Relaxed structures: Ba2TiTaO6

Shear strain was applied to Ba2TiTaO6 between [100] and [001]. The strain is the decrease of the right angle between them, in hundredths of a radian. Only the atoms relaxed in the strained cells.

Ba2TiTaO6 (P4/mmm), +1.12% shear strain between [100] and [001], relaxed in PBE:
{"group": "P2/m", "cell": {"a": 4.073, "b": 4.073, "c": 8.169, "beta": 90.64}, "sites": [["Ba", "2n", 0.4997, 0.5, 0.2639], ["O", "1b", 0, 0.5, 0], ["O", "1d", 0.5, 0, 0], ["O", "1f", 0, 0.5, 0.5], ["O", "1g", 0.5, 0, 0.5], ["O", "2m", 0.0003, 0, 0.2467], ["Ta", "1a", 0, 0, 0], ["Ti", "1c", 0, 0, 0.5]]}

Ba2TiTaO6 (P4/mmm), +2.25% shear strain between [100] and [001], relaxed in PBE:
{"group": "P2/m", "cell": {"a": 4.073, "b": 4.073, "c": 8.169, "beta": 91.29}, "sites": [["Ba", "2n", 0.4993, 0.5, 0.264], ["O", "1b", 0, 0.5, 0], ["O", "1d", 0.5, 0, 0], ["O", "1f", 0, 0.5, 0.5], ["O", "1g", 0.5, 0, 0.5], ["O", "2m", 0.0007, 0, 0.2466], ["Ta", "1a", 0, 0, 0], ["Ti", "1c", 0, 0, 0.5]]}

Ba2TiTaO6 (P4/mmm), +3.38% shear strain between [100] and [001], relaxed in PBE:
{"group": "P2/m", "cell": {"a": 4.074, "b": 4.073, "c": 8.17, "beta": 91.94}, "sites": [["Ba", "2n", 0.4989, 0.5, 0.264], ["O", "1b", 0, 0.5, 0], ["O", "1d", 0.5, 0, 0], ["O", "1f", 0, 0.5, 0.5], ["O", "1g", 0.5, 0, 0.5], ["O", "2m", 0.001, 0, 0.2466], ["Ta", "1a", 0, 0, 0], ["Ti", "1c", 0, 0, 0.5]]}
